Relaxed structures: SnPtS2Se2

Sheets with different numbers of (100) layers were taken from layered SnPtS2Se2, stacked as in the bulk. Indices refer to the conventional cell of the ordered crystal (P2/m). Each sheet stands free in vacuum, and its atoms and in-plane lattice relaxed.

A sheet of SnPtS2Se2 (P2/m), 1 layer, relaxed in PBE+D3(BJ) (VASP):
6
Lattice="6.3751 0 0 0 3.6889 0 0 0 15.8446" pbc="T T F"
Se 5.45 1.844 6.471
S 1.97 0 6.56
Pt 0 0 7.922
Sn 3.188 1.844 7.922
S 4.405 0 9.285
Se 0.925 1.844 9.374

A sheet of SnPtS2Se2 (P2/m), 2 layers, relaxed in PBE+D3(BJ) (VASP):
12
Lattice="6.3877 0 0 0 3.7108 0 0 0 21.2641" pbc="T T F"
Se 5.477 1.855 6.471
S 1.972 0 6.554
Pt 0.017 0 7.928
Sn 3.208 1.855 7.891
S 4.409 0 9.27
Se 0.955 1.855 9.349
Se 5.329 1.855 11.916
S 1.875 0 11.994
Pt 6.268 0 13.336
Sn 3.076 1.855 13.374
S 4.313 0 14.711
Se 0.807 1.855 14.794
